Relaxed structures: VOF2

In VOF2, one O atom in 8 was replaced by N, S or Cl. All runs used one cell of 32 atoms, in which the atoms and the lattice relaxed.

VOF2 (Pnn2), spin-polarized, relaxed in r2SCAN:
{"group": "Pnn2", "cell": {"a": 5.38, "b": 7.38, "c": 5.18}, "sites": [["F", "2a", 0, 0, 0.8628], ["F", "2b", 0, 0.5, 0.0609], ["F", "4c", 0.2496, 0.3035, 0.7061], ["O", "4c", 0.2473, 0.7064, 0.7073], ["V", "4c", 0.0399, 0.2436, 0.9972]]}

VOF2 (Pnn2), spin-polarized, relaxed in PBEsol:
{"group": "Pnn2", "cell": {"a": 5.358, "b": 7.38, "c": 5.172}, "sites": [["F", "2a", 0, 0, 0.8678], ["F", "2b", 0, 0.5, 0.0571], ["F", "4c", 0.2498, 0.3039, 0.7066], ["O", "4c", 0.2458, 0.7097, 0.7073], ["V", "4c", 0.0381, 0.2445, 0.996]]}

VOF2 (Pnn2), spin-polarized, relaxed in r2SCAN+D3(BJ)-ATM:
{"group": "Pnn2", "cell": {"a": 5.37, "b": 7.337, "c": 5.135}, "sites": [["F", "2a", 0, 0, 0.8558], ["F", "2b", 0, 0.5, 0.069], ["F", "4c", 0.2496, 0.3072, 0.7057], ["O", "4c", 0.2462, 0.7034, 0.7073], ["V", "4c", 0.0398, 0.2433, 0.9969]]}

VOF2 (Pnn2), spin-polarized, relaxed in HSE06:
{"group": "Pnn2", "cell": {"a": 5.398, "b": 7.515, "c": 5.32}, "sites": [["F", "2a", 0, 0, 0.8962], ["F", "2b", 0, 0.5, 0.0221], ["F", "4c", 0.2494, 0.2835, 0.7077], ["O", "4c", 0.2484, 0.2213, 0.2061], ["V", "4c", 0.0406, 0.2453, 0.9994]]}

N substituting for O in VOF2 (Pnn2), 1 in 8, spin-polarized, relaxed in r2SCAN:
32
Lattice="-5.3249 5.1417 -0.2425 5.3495 5.1671 0.2459 0.0344 -5.1562 -7.3723" pbc="T T T"
F 0.079 0.729 -7.35
F -1.108 -1.24 -5.987
F -1.103 3.896 -5.993
O 1.567 4.244 -5.785
O 1.56 -0.913 -5.749
V 0.28 0.041 -5.567
V -2.445 2.553 -5.599
V 0.279 5.178 -5.561
V 2.897 2.589 -5.354
O -1.45 1.343 -5.254
F -4.142 1.656 -5.342
O 3.884 1.36 -5.051
F 1.202 1.683 -5.093
F -2.606 3.263 -3.782
F 0.001 -0.303 -3.684
F 0 4.813 -3.698
F 2.695 3.292 -3.565
F -1.114 6.875 -2.28
F -1.14 1.712 -2.211
O 1.515 1.329 -2.119
N 1.569 6.5 -2.106
V -2.854 2.542 -2.031
V -0.236 0.037 -1.806
V 2.488 2.558 -1.781
V -0.197 5.213 -1.8
F -4.185 3.865 -1.695
O -1.509 4.338 -1.545
F 1.144 3.872 -1.37
O 3.822 4.285 -1.347
F -2.645 7.408 -0.121
F 0.018 0.695 -0.006
F 2.658 7.448 0.102

N substituting for O in VOF2 (Pnn2), 1 in 8, spin-polarized, relaxed in PBEsol:
32
Lattice="-5.3543 5.207 -0.1466 5.3665 5.2199 0.152 0.1734 -5.217 -7.4057" pbc="T T T"
F 0.225 0.675 -7.383
F -1.185 -1.089 -5.974
F -1.188 4.107 -5.978
O 1.507 -1.079 -5.752
O 1.512 4.134 -5.779
V 0.342 0.026 -5.586
V -2.352 2.61 -5.589
V 0.335 5.221 -5.575
V 3.012 2.638 -5.436
F -3.913 1.521 -5.283
O -1.21 1.505 -5.317
O 4.152 1.518 -5.211
F 1.455 1.536 -5.123
F -2.523 3.239 -3.758
F 0.035 -0.235 -3.702
F 0.046 4.929 -3.711
F 2.791 3.266 -3.624
F -1.263 6.768 -2.257
F -1.274 1.549 -2.142
O 1.379 1.508 -2.113
N 1.424 6.724 -2.11
V -2.856 2.604 -1.983
V -0.166 0.022 -1.82
V 2.518 2.611 -1.825
V -0.124 5.26 -1.812
F -3.988 4.111 -1.705
O 4.047 4.146 -1.452
O -1.296 4.195 -1.546
F 1.387 4.108 -1.434
F -2.688 7.545 -0.074
F 0.043 0.63 -0.01
F 2.617 7.593 0.064

N substituting for O in VOF2 (Pnn2), 1 in 8, spin-polarized, relaxed in r2SCAN+D3(BJ)-ATM:
32
Lattice="-5.2927 5.0671 -0.2819 5.317 5.092 0.2866 -0.0237 -5.0821 -7.3129" pbc="T T T"
F 0.017 0.769 -7.29
F -1.091 -1.272 -5.985
F -1.088 3.79 -5.99
O 1.562 4.228 -5.757
O 1.558 -0.855 -5.724
V -2.478 2.512 -5.569
V 0.243 0.048 -5.525
V 0.24 5.109 -5.518
F -4.203 1.678 -5.301
V 2.833 2.549 -5.285
O -1.524 1.279 -5.186
F 1.109 1.705 -5.012
O 3.777 1.296 -4.942
F -2.624 3.27 -3.772
F -0.022 -0.359 -3.654
F -0.028 4.686 -3.667
F 2.648 3.299 -3.515
F -1.087 6.814 -2.305
F -1.112 1.727 -2.241
O 1.523 1.273 -2.124
N 1.579 6.367 -2.108
V -2.847 2.502 -2.041
V -0.254 0.043 -1.789
V -0.218 5.142 -1.782
V 2.463 2.52 -1.749
F -4.219 3.767 -1.669
O -1.558 4.315 -1.512
F 1.076 3.773 -1.307
O 3.743 4.259 -1.276
F -2.628 7.247 -0.14
F 0.012 0.738 -0.005
F 2.644 7.284 0.123

N substituting for O in VOF2 (Pnn2), 1 in 8, spin-polarized, relaxed in HSE06:
32
Lattice="-5.393 5.3468 -0.1454 5.4175 5.3729 0.15 0.1764 -5.3629 -7.5487" pbc="T T T"
F 0.232 0.504 -7.525
F -1.202 -1.13 -5.912
F -1.194 4.224 -5.913
O 1.489 -1.109 -5.755
O 1.5 4.251 -5.789
V 0.362 0.001 -5.678
V -2.347 2.668 -5.706
V 0.37 5.352 -5.678
F -3.923 1.545 -5.558
V 3.061 2.69 -5.558
O -1.232 1.561 -5.535
F 1.487 1.565 -5.403
O 4.174 1.577 -5.419
F 0.052 -0.026 -3.772
F -2.56 3.141 -3.823
F 0.069 5.306 -3.787
F 2.819 3.17 -3.704
F -1.282 1.601 -2.07
F -1.249 6.975 -2.112
O 1.443 1.539 -2.036
V -2.88 2.656 -2.001
N 1.488 6.93 -2.029
V -0.183 0.006 -1.863
V 2.532 2.671 -1.853
V -0.143 5.388 -1.856
F -4.026 4.184 -1.847
F 1.392 4.21 -1.66
O -1.292 4.324 -1.701
O 4.092 4.298 -1.591
F -2.708 7.984 -0.072
F 0.031 0.48 -0.004
F 2.68 8.01 0.055

S substituting for O in VOF2 (Pnn2), 1 in 8, spin-polarized, relaxed in r2SCAN:
32
Lattice="-5.3457 5.1317 -0.3009 5.4517 5.2405 0.2323 -0.0367 -5.1349 -7.3721" pbc="T T T"
F -2.648 2.353 -7.549
F 0.041 -4.471 -7.356
F 2.703 2.439 -7.279
F -1.154 4.028 -6.082
F -1.224 -1.151 -5.949
O 1.48 -0.869 -5.792
O 1.533 4.31 -5.72
V 0.22 0.103 -5.583
V -2.477 2.664 -5.648
V 0.253 5.274 -5.601
F -4.183 1.689 -5.459
V 2.906 2.687 -5.379
O -1.446 1.473 -5.329
F 1.233 1.715 -5.152
O 3.947 1.5 -5.083
F -2.596 3.438 -3.88
F -0.191 4.85 -3.754
F -0.025 -0.209 -3.699
F 2.703 3.299 -3.547
S 1.928 6.181 -2.552
F -1.06 6.896 -2.261
O 1.646 1.274 -2.095
F -0.937 1.813 -2.139
V -2.717 2.693 -2.049
V -0.23 0.049 -1.792
V 2.514 2.572 -1.767
V -0.259 5.197 -1.822
F -4.261 3.797 -1.746
O -1.596 4.321 -1.574
F 1.041 3.781 -1.395
O 3.908 4.392 -1.372
F 0.073 5.87 -0.052

S substituting for O in VOF2 (Pnn2), 1 in 8, spin-polarized, relaxed in PBEsol (doubtful: this method may have relaxed the cell to another structure than the given one):
32
Lattice="-5.3428 5.2407 -0.2864 5.3276 5.2231 0.1779 0.0731 -5.1528 -7.4112" pbc="T T T"
F -2.714 2.508 -7.596
F 0.255 -4.623 -7.406
F 0.16 0.676 -7.446
F 2.538 2.586 -7.364
F -1.214 4.121 -6.151
F -1.236 -1.077 -6.013
O 1.443 -0.925 -5.715
V -2.47 2.727 -5.696
V 0.22 0.115 -5.603
O 1.437 4.301 -5.644
V 0.196 5.333 -5.645
O -1.405 1.54 -5.474
F -4.119 1.733 -5.457
V 2.852 2.709 -5.469
O 3.932 1.519 -5.349
F 1.24 1.694 -5.157
F -2.537 3.406 -3.925
F -0.358 5.09 -3.854
F -0.114 -0.098 -3.72
F 2.784 3.187 -3.592
S 1.875 6.212 -2.569
O 1.631 1.249 -2.113
F -1.111 6.995 -2.109
F -0.947 1.783 -1.984
V -2.607 2.937 -1.986
F -4.238 3.907 -1.919
V -0.089 5.38 -1.894
V -0.207 0.062 -1.81
V 2.486 2.567 -1.798
O -1.483 4.279 -1.734
F 1.042 3.757 -1.575
O 3.821 4.364 -1.428

S substituting for O in VOF2 (Pnn2), 1 in 8, spin-polarized, relaxed in r2SCAN+D3(BJ)-ATM:
32
Lattice="-5.3271 5.0929 -0.3264 5.4222 5.19 0.251 -0.0635 -5.0853 -7.3319" pbc="T T T"
F -2.68 2.303 -7.524
F 0.021 -4.396 -7.318
F 2.644 2.386 -7.232
F -1.142 3.968 -6.085
F -1.208 -1.167 -5.957
O 1.486 -0.828 -5.772
O 1.531 4.303 -5.698
V 0.201 0.112 -5.557
V -2.497 2.648 -5.632
V 0.228 5.239 -5.579
F -4.222 1.719 -5.433
O -1.487 1.441 -5.299
V 2.862 2.662 -5.341
F 1.172 1.734 -5.091
O 3.879 1.454 -5.03
F -2.607 3.441 -3.874
F -0.053 -0.242 -3.684
F -0.212 4.782 -3.739
F 2.686 3.298 -3.518
S 1.917 6.112 -2.559
F -1.054 6.857 -2.275
F -0.933 1.816 -2.151
O 1.639 1.247 -2.107
V -2.719 2.675 -2.054
V -0.241 0.052 -1.781
V 2.495 2.546 -1.75
V -0.27 5.158 -1.813
F -4.276 3.75 -1.738
O -1.62 4.304 -1.552
F 1.012 3.735 -1.366
O 3.858 4.361 -1.323
F 0.078 5.853 -0.056

Cl substituting for O in VOF2 (Pnn2), 1 in 8, spin-polarized, relaxed in r2SCAN:
32
Lattice="-5.3264 5.1485 -0.2959 5.4292 5.2544 0.2581 -0.0489 -5.1709 -7.3889" pbc="T T T"
F -2.653 2.326 -7.55
F -0.006 -4.522 -7.383
F 0.049 0.741 -7.407
F -1.17 3.985 -6.058
F -1.223 -1.188 -5.966
O 1.468 -0.894 -5.764
V -2.504 2.62 -5.653
O 1.514 4.299 -5.739
V 0.21 0.086 -5.585
V 0.226 5.252 -5.591
F -4.209 1.668 -5.508
V 2.873 2.681 -5.363
O -1.484 1.424 -5.325
O 3.89 1.469 -5.091
F 1.196 1.709 -5.143
F -2.596 3.38 -3.853
F -0.205 4.844 -3.757
F -0.057 -0.214 -3.699
F 2.672 3.299 -3.541
Cl 1.874 6.177 -2.53
F -1.066 6.942 -2.26
O 1.618 1.264 -2.089
F -0.983 1.812 -2.139
V -2.597 2.875 -1.986
V -0.255 0.038 -1.798
V 2.484 2.565 -1.758
F -4.255 3.802 -1.788
V -0.195 5.266 -1.816
O -1.566 4.366 -1.572
F 1.028 3.763 -1.367
O 3.884 4.377 -1.34
F 2.717 7.577 0.104

Cl substituting for O in VOF2 (Pnn2), 1 in 8, spin-polarized, relaxed in PBEsol:
32
Lattice="-5.3249 5.1932 -0.262 5.4115 5.2814 0.1947 0.0279 -5.1864 -7.4118" pbc="T T T"
F -2.644 2.453 -7.576
F 0.166 0.676 -7.438
F 2.654 2.502 -7.34
F -1.193 4.099 -6.088
F -1.249 -1.116 -5.981
O 1.44 -0.962 -5.724
V -2.456 2.681 -5.668
O 1.488 4.272 -5.696
V 0.226 0.094 -5.602
V 0.247 5.307 -5.621
F -4.091 1.638 -5.493
O -1.373 1.508 -5.428
V 2.905 2.716 -5.442
O 4.004 1.548 -5.24
F 1.3 1.658 -5.173
F -2.521 3.363 -3.878
F -0.231 4.984 -3.796
F -0.08 -0.128 -3.711
F 2.75 3.244 -3.579
Cl 1.89 6.272 -2.544
F -1.076 6.976 -2.166
O 1.628 1.28 -2.083
F -0.968 1.784 -2.053
V -2.55 2.96 -1.952
F -4.232 3.866 -1.858
V -0.128 5.324 -1.86
V -0.232 0.043 -1.812
V 2.506 2.586 -1.795
O -1.528 4.33 -1.632
F 1.067 3.797 -1.532
O 3.895 4.39 -1.426
F 0.103 0.564 -0.002

Cl substituting for O in VOF2 (Pnn2), 1 in 8, spin-polarized, relaxed in r2SCAN+D3(BJ)-ATM:
32
Lattice="-5.3052 5.0928 -0.3211 5.4075 5.1976 0.284 -0.0864 -5.115 -7.3402" pbc="T T T"
F -2.675 2.251 -7.513
F -0.053 -4.428 -7.335
F -1.208 -1.208 -5.963
F -1.155 3.909 -6.047
O 1.476 -0.847 -5.751
O 1.518 4.286 -5.724
V 0.188 0.091 -5.552
V -2.527 2.591 -5.625
V 0.203 5.201 -5.557
F -4.255 1.691 -5.475
O -1.53 1.382 -5.27
V 2.831 2.649 -5.31
F 1.131 1.727 -5.074
O 3.818 1.418 -5.005
F -2.622 3.382 -3.842
F -0.072 -0.268 -3.677
F -0.208 4.746 -3.73
F 2.64 3.302 -3.503
Cl 1.865 6.097 -2.526
F -1.058 6.884 -2.287
F -0.978 1.808 -2.17
O 1.609 1.233 -2.094
V -2.603 2.846 -1.984
V -0.269 0.039 -1.784
F -4.272 3.739 -1.757
V -0.203 5.214 -1.8
V 2.466 2.535 -1.736
O -1.587 4.335 -1.548
F 1.001 3.711 -1.314
O 3.837 4.341 -1.283
F 0.097 5.895 -0.019
F 2.714 7.449 0.118

Cl substituting for O in VOF2 (Pnn2), 1 in 8, spin-polarized, relaxed in HSE06:
32
Lattice="-5.3427 5.3475 -0.2347 5.4308 5.4396 0.1619 0.0735 -5.3386 -7.5052" pbc="T T T"
F 0.283 -4.959 -7.487
F 2.593 -2.582 -7.43
F -1.197 4.253 -6.072
F -1.247 -1.121 -5.935
V -2.403 2.74 -5.773
O -1.325 1.583 -5.709
V 0.294 5.448 -5.667
O 1.419 -1.02 -5.593
V 0.279 0.077 -5.637
F -4.018 1.626 -5.599
V 2.976 2.789 -5.558
O 1.455 4.373 -5.588
O 4.066 1.642 -5.53
F 1.387 1.665 -5.362
F -2.338 3.267 -3.898
F -0.145 0.134 -3.761
F -0.331 5.371 -3.835
F 2.898 3.171 -3.663
Cl 1.874 6.436 -2.553
O 1.661 1.356 -2.069
F -4.169 4.021 -2.088
V -2.571 2.955 -2.009
F -1.063 7.165 -1.966
F -1.002 1.822 -1.853
V -0.198 5.45 -1.871
V -0.22 0.028 -1.83
V 2.511 2.66 -1.842
F 1.051 3.92 -1.803
O -1.495 4.529 -1.632
O 3.975 4.505 -1.517
F 0.238 5.826 -0.034
F 2.548 8.14 0.037
